Relaxed structures: In2AlAs2Sb

One point defect at a time was put into In2AlAs2Sb: In vacancy (next to 4 As); Sb vacancy; As-on-Sb antisite. The perfect cell has 24 atoms. Its lattice was held, and the atoms relaxed.

In2AlAs2Sb (P3m1), relaxed in PBEsol (VASP):
{"group": "P3m1", "cell": {"a": 4.307, "c": 10.632}, "sites": [["Al", "1c", "2/3", "1/3", 0.0692], ["As", "1a", 0, 0, 0.0056], ["As", "1b", "1/3", "2/3", 0.673], ["In", "1a", 0, 0, 0.756], ["In", "1b", "1/3", "2/3", 0.4269], ["Sb", "1c", "2/3", "1/3", 0.3194]]}

A neutral In vacancy (next to 4 As) in In2AlAs2Sb (P3m1), 24-atom cell, relaxed in PBEsol (VASP):
{"group": "P3m1", "cell": {"a": 8.614, "c": 10.632}, "sites": [["Al", "1b", "1/3", "2/3", 0.0663], ["Al", "3d", 0.3271, 0.1635, 0.0578], ["As", "1a", 0, 0, 0.985], ["As", "1c", "2/3", "1/3", 0.675], ["As", "3d", 0, 0.5, 0.0005], ["As", "3d", 0.1446, 0.2893, 0.6906], ["In", "1c", "2/3", "1/3", 0.4278], ["In", "3d", 0.016, 0.508, 0.7431], ["In", "3d", 0.1662, 0.3323, 0.4474], ["Sb", "1b", "1/3", "2/3", 0.3241], ["Sb", "3d", 0.3249, 0.1625, 0.3159]]}

A neutral Sb vacancy in In2AlAs2Sb (P3m1), 24-atom cell, spin-polarized, relaxed in PBEsol (VASP):
{"group": "P3m1", "cell": {"a": 8.614, "c": 10.632}, "sites": [["Al", "1b", "1/3", "2/3", 0.036], ["Al", "3d", 0.3255, 0.1627, 0.0802], ["As", "1a", 0, 0, 0.9996], ["As", "1c", "2/3", "1/3", 0.6706], ["As", "3d", 0.1696, 0.3391, 0.6694], ["As", "3d", 0.5014, 0.0028, 0.0128], ["In", "1a", 0, 0, 0.7436], ["In", "1c", "2/3", "1/3", 0.4149], ["In", "3d", 0.2004, 0.4007, 0.4195], ["In", "3d", 0.5003, 0.0005, 0.7584], ["Sb", "3d", 0.3165, 0.1582, 0.3316]]}

A neutral As-on-Sb antisite in In2AlAs2Sb (P3m1), 24-atom cell, relaxed in PBEsol (VASP):
{"group": "P3m1", "cell": {"a": 8.614, "c": 10.632}, "sites": [["Al", "1a", 0, 0, 0.0838], ["Al", "3d", 0.0004, 0.5002, 0.0694], ["As", "1a", 0, 0, 0.3196], ["As", "1b", "1/3", "2/3", 0.6778], ["As", "1c", "2/3", "1/3", 0.0018], ["As", "3d", 0.1653, 0.3305, 0.0089], ["As", "3d", 0.3305, 0.1653, 0.6686], ["In", "1b", "1/3", "2/3", 0.4304], ["In", "1c", "2/3", "1/3", 0.7497], ["In", "3d", 0.1651, 0.3303, 0.7582], ["In", "3d", 0.3202, 0.1601, 0.4205], ["Sb", "3d", 0.0004, 0.5002, 0.3201]]}
